Relaxed structures: Co2NiSi2

In Co2NiSi2, every Ni atom was replaced by Cu or Ru. Each began in the structure of Co2NiSi2, and the atoms and the lattice relaxed within its symmetry.

Co2NiSi2 (R3m), relaxed in PBEsol:
{"group": "R3m", "cell": {"a": 3.782, "c": 12.775}, "sites": [["Co", "3a", 0, 0, 0.1837], ["Co", "3a", 0, 0, 0.399], ["Ni", "3a", 0, 0, 0.6149], ["Si", "3a", 0, 0, 0.0017], ["Si", "3a", 0, 0, 0.8007]]}

Co2RuSi2 (R3m), held on the lattice of Co2NiSi2, spin-polarized, relaxed in PBEsol:
{"group": "R3m", "cell": {"a": 3.782, "c": 12.775}, "sites": [["Co", "3a", 0, 0, 0.1777], ["Co", "3a", 0, 0, 0.4022], ["Ru", "3a", 0, 0, 0.6094], ["Si", "3a", 0, 0, 0.006], ["Si", "3a", 0, 0, 0.8046]]}
